Relaxed structures: In2GaAlSe6

Biaxial strain was applied to a sheet of In2GaAlSe6 in its plane. Positive strain is tensile. Only the atoms relaxed in the strained cells.

A sheet of In2GaAlSe6, relaxed in PBEsol (GPAW):
10
Lattice="3.8001 0 0 0 11.4874 0 0 0 16.422" pbc="T T F"
Se 1.9 10.53 6.338
Se 0 2.829 6.729
Se 1.9 6.533 6.938
In 0 0.413 7.779
Al 1.9 8.802 7.914
Ga 0 6.31 8.509
In 1.9 3.178 8.615
Se 0 8.624 9.458
Se 1.9 0.77 9.675
Se 0 4.55 10.07

A sheet of In2GaAlSe6, +1.5% biaxial strain in its plane, relaxed in PBEsol (GPAW):
10
Lattice="3.8571 0 0 0 11.6583 0 0 0 16.422" pbc="T T F"
Se 1.929 10.699 6.421
Se 0 2.808 6.709
Se 1.929 6.67 6.928
In 0 0.423 7.837
Al 1.929 8.923 7.942
Ga 0 6.409 8.473
In 1.929 3.223 8.563
Se 0 8.708 9.46
Se 1.929 0.847 9.699
Se 0 4.611 9.991

A sheet of In2GaAlSe6, +3% biaxial strain in its plane, relaxed in PBEsol (GPAW):
10
Lattice="3.9141 0 0 0 11.8306 0 0 0 16.422" pbc="T T F"
Se 1.957 10.867 6.511
Se 0 2.785 6.688
Se 1.957 6.811 6.92
In 0 0.436 7.895
Al 1.957 9.044 7.974
Ga 0 6.51 8.437
In 1.957 3.267 8.507
Se 0 8.79 9.465
Se 1.957 0.928 9.722
Se 0 4.672 9.905

A sheet of In2GaAlSe6, +6% biaxial strain in its plane, relaxed in PBEsol (GPAW):
10
Lattice="4.0281 0 0 0 12.1752 0 0 0 16.422" pbc="T T F"
Se 0 2.723 6.644
Se 2.014 11.202 6.714
Se 2.014 7.104 6.9
In 0 0.47 8.021
Al 2.014 9.283 8.048
In 2.014 3.346 8.386
Ga 0 6.715 8.355
Se 0 8.944 9.476
Se 0 4.794 9.711
Se 2.014 1.104 9.77
